InBN2 (P-4m2)

This crystal was modelled from GaN (F-43m) by replacing Ga by Sc, then replacing 50% of the Sc by In in an ordered pattern, then replacing Sc by B.

How was it computed?
Structure relaxed by PBE in the program ABINIT. Also run on that structure: G0W0@PBEsol (VASP). Relaxed separately: the machine-learned potential PET-OMat-S+D3(BJ).

Computing times, on virtual CPUs of a shared server
Method | k-points | One run
PBE (ABINIT) | 9×9×6 | 92 s on 1 CPU
SCAN (VASP) | 9×9×6 | not given
PBE0 (PySCF) | 5×5×4 | not given
G0W0@PBEsol (VASP) | 4×4×3 | not given
PET-OMat-S+D3(BJ) | n/a | under 1 s on 1 CPU
One run is the wall time to compute the 4-atom cell from scratch, at fixed geometry with those k-points, plus any analysis of its bands, orbitals and charges, which differs between methods.

The G0W0@PBEsol gap is rough, as its k-mesh is coarse.

Where are the atoms?
{"space_group": "P-4m2 (No. 115)", "abc_angstrom": [2.946, 2.946, 4.7], "angles": [90, 90, 90], "sites": [["N", "2g", 0.5, 0, 0.3287], ["In", "1a", 0, 0, 0], ["B", "1c", 0.5, 0.5, 0.5]]}

In has 4 N at 2.13 Å; B has 4 N at 1.68 Å.

What does the calculation predict?
Property | Method and value
Band gap (eV) | PBE gives 0.73, G0W0@PBEsol gives 1.38
Formation energy (eV/atom) | PBE gives 0.073, PET-OMat-S+D3(BJ) gives −0.100
Volume per atom (Å³) | PBE gives 10.20, PET-OMat-S+D3(BJ) gives 10.01
Bulk modulus (GPa) | PET-OMat-S+D3(BJ) gives 208

In PBE the gap is direct; the valence edge is mainly N p; the conduction edge is mainly In s and N s. The hybrid PBE0 in the program PySCF disagrees on the band gap, giving 2.57 eV.

What is known of its stability?
At 0 K, PBE finds no imaginary vibration at the zone centre. In PBE it is unstable against its elements.